Relaxed structures: Cu6SnGe

In Cu6SnGe, a fraction x of the Ge atoms was replaced by Si. Every composition used one cell of 16 atoms with 2 of these sites, and the atoms and the lattice relaxed.

Cu6SnGe (Pmm2), relaxed in PBE (VASP):
{"group": "Pmm2", "cell": {"a": 4.277, "b": 5.516, "c": 4.679}, "sites": [["Cu", "1b", 0, 0.5, 0.6688], ["Cu", "1c", 0.5, 0, 0.3035], ["Cu", "2g", 0, 0.2637, 0.1662], ["Cu", "2h", 0.5, 0.2642, 0.8436], ["Ge", "1d", 0.5, 0.5, 0.3366], ["Sn", "1a", 0, 0, 0.6715]]}

Cu6SnSi (Pmm2), relaxed in PBE (VASP):
{"group": "Pmm2", "cell": {"a": 4.202, "b": 5.548, "c": 4.603}, "sites": [["Cu", "1b", 0, 0.5, 0.6547], ["Cu", "1c", 0.5, 0, 0.3026], ["Cu", "2g", 0, 0.271, 0.1716], ["Cu", "2h", 0.5, 0.2727, 0.8426], ["Si", "1d", 0.5, 0.5, 0.3333], ["Sn", "1a", 0, 0, 0.6811]]}
